Relaxed structures: ZnTiF6

Biaxial strain was applied to ZnTiF6 in the (001) plane. Positive strain is tensile. The atoms and the rest of the lattice relaxed, so that the only stress is the imposed one.

ZnTiF6 (Fm-3m), relaxed in MS-PBEl (VASP):
{"group": "Fm-3m", "cell": {"a": 7.861}, "sites": [["F", "24e", 0, 0, 0.2598], ["Ti", "4b", 0, 0, 0.5], ["Zn", "4a", 0, 0, 0]]}

ZnTiF6 (Fm-3m), -3% biaxial strain in the (001) plane, relaxed in r2SCAN (our DFT code):
{"group": "I4/mmm", "cell": {"a": 5.32, "c": 7.857}, "sites": [["F", "4e", 0, 0, 0.2623], ["F", "8h", 0.2445, 0.2445, 0.5], ["Ti", "2b", 0, 0, 0.5], ["Zn", "2a", 0, 0, 0]]}

ZnTiF6 (Fm-3m), -3% biaxial strain in the (001) plane, relaxed in PBEsol (our DFT code):
{"group": "I4/mmm", "cell": {"a": 5.323, "c": 7.867}, "sites": [["F", "4e", 0, 0, 0.263], ["F", "8h", 0.2442, 0.2442, 0.5], ["Ti", "2b", 0, 0, 0.5], ["Zn", "2a", 0, 0, 0]]}

ZnTiF6 (Fm-3m), -3% biaxial strain in the (001) plane, relaxed in MS-PBEl (VASP):
{"group": "I4/mmm", "cell": {"a": 5.392, "c": 7.978}, "sites": [["F", "4e", 0, 0, 0.2637], ["F", "8h", 0.2439, 0.2439, 0.5], ["Ti", "2b", 0, 0, 0.5], ["Zn", "2a", 0, 0, 0]]}

ZnTiF6 (Fm-3m), -1.5% biaxial strain in the (001) plane, relaxed in r2SCAN (our DFT code):
{"group": "I4/mmm", "cell": {"a": 5.402, "c": 7.806}, "sites": [["F", "4e", 0, 0, 0.2608], ["F", "8h", 0.2428, 0.2428, 0.5], ["Ti", "2b", 0, 0, 0.5], ["Zn", "2a", 0, 0, 0]]}

ZnTiF6 (Fm-3m), -1.5% biaxial strain in the (001) plane, relaxed in PBEsol (our DFT code):
{"group": "I4/mmm", "cell": {"a": 5.405, "c": 7.813}, "sites": [["F", "4e", 0, 0, 0.2613], ["F", "8h", 0.2426, 0.2426, 0.5], ["Ti", "2b", 0, 0, 0.5], ["Zn", "2a", 0, 0, 0]]}

ZnTiF6 (Fm-3m), -1.5% biaxial strain in the (001) plane, relaxed in MS-PBEl (VASP):
{"group": "I4/mmm", "cell": {"a": 5.475, "c": 7.916}, "sites": [["F", "4e", 0, 0, 0.2618], ["F", "8h", 0.2421, 0.2421, 0.5], ["Ti", "2b", 0, 0, 0.5], ["Zn", "2a", 0, 0, 0]]}

ZnTiF6 (Fm-3m), +1.5% biaxial strain in the (001) plane, relaxed in r2SCAN (our DFT code):
{"group": "I4/mmm", "cell": {"a": 5.566, "c": 7.708}, "sites": [["F", "4e", 0, 0, 0.2572], ["F", "8h", 0.2387, 0.2387, 0.5], ["Ti", "2b", 0, 0, 0.5], ["Zn", "2a", 0, 0, 0]]}

ZnTiF6 (Fm-3m), +1.5% biaxial strain in the (001) plane, relaxed in PBEsol (our DFT code):
{"group": "I4/mmm", "cell": {"a": 5.57, "c": 7.71}, "sites": [["F", "4e", 0, 0, 0.2573], ["F", "8h", 0.2382, 0.2382, 0.5], ["Ti", "2b", 0, 0, 0.5], ["Zn", "2a", 0, 0, 0]]}

ZnTiF6 (Fm-3m), +1.5% biaxial strain in the (001) plane, relaxed in MS-PBEl (VASP):
{"group": "I4/mmm", "cell": {"a": 5.642, "c": 7.814}, "sites": [["F", "4e", 0, 0, 0.2579], ["F", "8h", 0.2379, 0.2379, 0.5], ["Ti", "2b", 0, 0, 0.5], ["Zn", "2a", 0, 0, 0]]}

ZnTiF6 (Fm-3m), +3% biaxial strain in the (001) plane, relaxed in r2SCAN (our DFT code):
{"group": "I4/mmm", "cell": {"a": 5.649, "c": 7.664}, "sites": [["F", "4e", 0, 0, 0.2552], ["F", "8h", 0.2361, 0.2361, 0.5], ["Ti", "2b", 0, 0, 0.5], ["Zn", "2a", 0, 0, 0]]}

ZnTiF6 (Fm-3m), +3% biaxial strain in the (001) plane, relaxed in PBEsol (our DFT code):
{"group": "I4/mmm", "cell": {"a": 5.652, "c": 7.664}, "sites": [["F", "4e", 0, 0, 0.2551], ["F", "8h", 0.2356, 0.2356, 0.5], ["Ti", "2b", 0, 0, 0.5], ["Zn", "2a", 0, 0, 0]]}

ZnTiF6 (Fm-3m), +3% biaxial strain in the (001) plane, relaxed in MS-PBEl (VASP):
{"group": "I4/mmm", "cell": {"a": 5.725, "c": 7.771}, "sites": [["F", "4e", 0, 0, 0.2556], ["F", "8h", 0.2351, 0.2351, 0.5], ["Ti", "2b", 0, 0, 0.5], ["Zn", "2a", 0, 0, 0]]}

ZnTiF6 (Fm-3m), +3% biaxial strain in the (001) plane, other dimensions held, relaxed in r2SCAN (our DFT code):
{"group": "I4/mmm", "cell": {"a": 5.649, "c": 7.756}, "sites": [["F", "4e", 0, 0, 0.2569], ["F", "8h", 0.2364, 0.2364, 0.5], ["Ti", "2b", 0, 0, 0.5], ["Zn", "2a", 0, 0, 0]]}

ZnTiF6 (Fm-3m), +3% biaxial strain in the (001) plane, other dimensions held, relaxed in PBEsol (our DFT code):
{"group": "I4/mmm", "cell": {"a": 5.652, "c": 7.761}, "sites": [["F", "4e", 0, 0, 0.2569], ["F", "8h", 0.2359, 0.2359, 0.5], ["Ti", "2b", 0, 0, 0.5], ["Zn", "2a", 0, 0, 0]]}

ZnTiF6 (Fm-3m), +3% biaxial strain in the (001) plane, other dimensions held, relaxed in MS-PBEl (VASP):
{"group": "I4/mmm", "cell": {"a": 5.725, "c": 7.861}, "sites": [["F", "4e", 0, 0, 0.2572], ["F", "8h", 0.2355, 0.2355, 0.5], ["Ti", "2b", 0, 0, 0.5], ["Zn", "2a", 0, 0, 0]]}
